Crystal record: Na3Ta2NbO9 (P-3m1)

This crystal was built from K3Ta2NbO9 (P-3m1; itself made from KTaO3 by substitution) by replacing K by Na.

Method
Structure relaxed by PBE in the program VASP. Also run on that structure: the hybrid HSE06@PBE (GPAW). Relaxed separately: the machine-learned potential SevenNet-l3i5.

Computing times, on virtual CPUs of a shared server
Method | k-points | One run
PBE (VASP) | 6×6×4 | not given
HSE06@PBE (GPAW) | 3×3×2 | 3.1 min on 4 CPUs
SevenNet-l3i5 | n/a | 1.4 s on 1 CPU
One run is the wall time to compute the 15-atom cell from scratch, at fixed geometry with those k-points, plus any analysis of its bands, orbitals and charges, which differs between methods.

A machine-learned potential finds that this structure, once disturbed, distorts and gains at least 13 meV per atom.

Structure
The crystal is trigonal, P-3m1 (No. 164), with a = 5.626 Å, c = 6.890 Å. Its sites are O 3e (0, 1/2, 0), 6i (0.1666, 0.3331, 0.334); Na 2d (2/3, 1/3, 0.335), 1a (0, 0, 0); Nb 1b (0, 0, 1/2); Ta 2d (1/3, 2/3, 0.167). Ta has 6 O at 1.99 Å; Nb has 6 O at 1.99 Å.

Properties
Method | Band gap (eV) | Formation energy (eV/atom) | Volume per atom (Å³) | Bulk modulus (GPa)
PBE | 2.02 | −2.609 | 12.59 | n/a
HSE06@PBE | 3.84 | n/a | n/a | n/a
SevenNet-l3i5 | n/a | −2.555 | 12.72 | 188

In PBE the gap is indirect; the valence edge is mainly O p; the conduction edge is mainly Ta d and Nb d.

Stability
At 0 K, SevenNet-l3i5 finds it unstable, with imaginary vibration at the zone centre (down to 108i cm⁻¹).